Crystal record: Sn2As2Te5 (P-3m1)

The starting structure is a calculated one, made by putting other elements into a structure from the Materials Project or the Crystallography Open Database and relaxing it with the learned potential PET-OMat.

The geometry is from r2SCAN+rVV10 (our DFT code, 500 eV cutoff) under symmetry constraints. Values from rVV10 (our DFT code) follow a separate relaxation.

Computing times, on virtual CPUs of a shared AMD EPYC server
Method | k-points | One run
r2SCAN+rVV10 (our DFT code) | 7×7×2 | 44 s on 1 CPU
r2SCAN+rVV10 (VASP) | 7×7×2 | not given
rVV10 (our DFT code) | 7×7×2 | 29 s on 1 CPU
LAK (VASP) | 7×7×2 | not given
TASK (VASP) | 7×7×2 | not given
SCAN0 (VASP) | 4×4×1 | not given
HSE06 (VASP) | 4×4×1 | not given
One run is the wall time to compute the 9-atom cell from scratch, at fixed geometry with those k-points, plus any analysis of its bands, orbitals and charges, which differs between methods.

Formation energy (eV/atom): r2SCAN+rVV10 gives −0.102, rVV10 gives −0.122
Bulk modulus (GPa): rVV10 gives 40
Shear modulus (GPa): rVV10 gives 25

At 0 K, rVV10 finds it unstable, with imaginary vibration at the zone centre (down to 42i cm⁻¹).

The crystal is trigonal (P-3m1). Its primitive cell in JSON:
{"lattice_angstrom": [[4.2286, 0.0, 0.0], [-2.1143, 3.6621, 0.0], [0.0, 0.0, 17.2181]], "species": ["As", "As", "Sn", "Sn", "Te", "Te", "Te", "Te", "Te"], "fractional": [[0.0, 0.0, 0.3294], [0.0, 0.0, 0.6706], [0.3333, 0.6667, 0.1136], [0.6667, 0.3333, 0.8864], [0.0, 0.0, 0.0], [0.3333, 0.6667, 0.4147], [0.6667, 0.3333, 0.5853], [0.3333, 0.6667, 0.7761], [0.6667, 0.3333, 0.2239]]}

Sn has 6 Te at 3.09 to 3.13 Å.